Relaxed structures: Ni3IrSi4

The amount of Al in Ni3IrSi4 was varied, by putting it in place of one Si atom (site 2 of 4) in cells of 32, 16 and 8 atoms. In each cell the atoms and the lattice relaxed.

Al substituting for Si (site 2 of 4) in Ni3IrSi4 (Pm), 6.25% Al, relaxed in PBEsol (our DFT code):
32
Lattice="-5.2234 0 -5.7629 5.2114 0 -5.7521 -5.2174 -6.67 -0.0054" pbc="T T T"
Si -1.69 -2.514 -11.048
Ni -0.108 -0.933 -10.448
Ni -2.607 -4.14 -9.763
Al -4.307 -5.836 -9.239
Si -6.14 -4.167 -8.214
Si -0.908 -4.17 -8.189
Si -0.923 -0.835 -8.208
Ir -2.585 -2.507 -7.552
Ir -7.807 -5.836 -7.547
Ir -2.558 -5.836 -7.525
Ni -5.188 -2.512 -6.851
Ni -5.2 -5.836 -6.835
Ni 0.03 -2.491 -6.845
Si -3.586 -4.186 -6.158
Si 1.631 -0.816 -6.152
Si -3.58 -0.836 -6.132
Si -6.878 -5.836 -5.251
Si -1.684 -2.489 -5.291
Si -1.63 -5.836 -5.248
Ni -0.102 -4.069 -4.691
Ni -5.258 -4.146 -4.641
Ni -0.041 -0.857 -4.635
Ni -2.649 -4.163 -4.009
Ni -2.601 -0.863 -4.006
Ni 2.568 -0.839 -4.004
Si -4.281 -5.836 -3.409
Si -4.292 -2.481 -3.384
Si 0.926 -2.522 -3.378
Si -0.902 -0.832 -2.431
Ir -2.579 -2.496 -1.794
Ni -5.167 -5.836 -1.074
Si -3.574 -4.166 -0.374

Al substituting for Si (site 2 of 4) in Ni3IrSi4 (Pm), 12.5% Al, relaxed in PBEsol (our DFT code):
16
Lattice="-5.3019 -3.2474 -0.0108 5.3019 -3.2474 0.0108 0.0119 3.2474 5.8289" pbc="T T T"
Si -1.77 -2.436 0.48
Si 3.705 -2.436 0.469
Ni -0.084 -3.9 1.096
Ni -0.084 -0.971 1.096
Ni 2.663 -0.893 1.776
Ni -2.639 -0.731 1.765
Al -4.351 -2.436 2.308
Si 0.97 -2.436 2.467
Si -0.915 -4.051 3.33
Si -0.915 -0.82 3.33
Ir -2.585 -2.436 4.018
Ir 2.683 -2.436 4.058
Ni 0.016 0.812 4.717
Ni 0.074 -2.436 4.759
Si -3.637 -0.853 5.47
Si 1.665 -0.77 5.48

Al substituting for Si (site 2 of 4) in Ni3IrSi4 (Pm), 25% Al, relaxed in PBEsol (our DFT code):
8
Lattice="0 -3.0094 0 -5.5568 0 -0.025 -0.0282 0 -5.9759" pbc="T T T"
Si -1.787 -2.257 -5.576
Ni -0.165 -0.752 -4.891
Ni -2.73 -0.752 -4.181
Al -4.537 -2.257 -3.495
Si -0.97 -0.752 -2.633
Ir -2.741 -2.257 -1.831
Ni -5.542 -2.257 -1.12
Si -3.868 -0.752 -0.278

Al substituting for Si (site 2 of 4) in Ni3IrSi4 (Pm), 25% Al, relaxed in PBE (VASP):
8
Lattice="0 -3.0542 0 -5.5888 0 -0.0235 -0.0265 0 -6.0496" pbc="T T T"
Si -1.795 -2.291 -5.644
Ni -0.154 -0.764 -4.944
Ni -2.75 -0.764 -4.241
Al -4.567 -2.291 -3.523
Si -0.981 -0.764 -2.665
Ir -2.756 -2.291 -1.849
Ni -5.574 -2.291 -1.136
Si -3.884 -0.764 -0.289
